Trigonal SrCd2As2O8 from first principles

SrCd2As2O8 was built from BaMg2P2O8 (R-3) by replacing Ba by Sr, then replacing P by As, then replacing Mg by Cd.

r2SCAN: meta-GGA DFT (our DFT code), gave the structure
HSE06: hybrid DFT (VASP), at the r2SCAN geometry
PBEsol: plane-wave DFT (our DFT code), relaxed for itself

Computing times, on virtual CPUs of a shared AMD EPYC server
Method | k-points | One run
r2SCAN (our DFT code) | 6×6×6 | 56 s on 1 CPU
PBEsol (our DFT code) | 6×6×6 | 37 s on 1 CPU
r2SCAN+D3(BJ) (our DFT code) | 6×6×6 | 43 s on 1 CPU
DSH (VASP) | 3×3×3 | not given
HSE06 (VASP) | 3×3×3 | not given
One run is the wall time to compute the 13-atom cell from scratch, at fixed geometry with those k-points, plus any analysis of its bands, orbitals and charges, which differs between methods. One run of DSH (VASP) leaves out the run for its permittivity.

The crystal is trigonal (R-3). Its primitive cell in extended XYZ format, in Å:
13
Lattice="-2.6867 4.6536 0 2.6867 4.6536 0 -2.6867 -1.5512 -6.6304" pbc="T T T"
O -2.687 4.654 -6.491
O 0 3.102 -0.14
O -1.106 1.883 -4.548
O -1.58 5.873 -2.082
O -0.503 4.67 -4.548
O -2.184 3.086 -2.082
O -3.764 2.754 -4.548
O 1.077 5.002 -2.082
Cd -2.687 4.654 -3.936
Cd 0 3.102 -2.694
As 0 6.205 -1.526
As -2.687 1.551 -5.105
Sr 0 0 0

At 0 K, r2SCAN finds no imaginary vibration at the zone centre, though PBEsol finds it unstable, with imaginary vibration at the zone centre (down to 39i cm⁻¹).

Property | r2SCAN | HSE06 | PBEsol
Band gap (eV) | 2.66 | 3.77 | 1.96
Formation energy (eV/atom) | −1.772 | n/a | −1.613
Volume per atom (Å³) | 12.75 | n/a | 12.70
Bulk modulus (GPa) | n/a | n/a | 90
Harmonic-mean electron mass (m_e) | 0.305 | n/a | 0.282

In r2SCAN the gap is indirect; the valence edge is mainly O p; the conduction edge is mainly Cd s and O s. The hybrid DSH in the program VASP disagrees on the band gap, giving 5.22 eV. The machine-learned potential SevenNet-l3i5 disagrees on the bulk modulus, giving 66 GPa.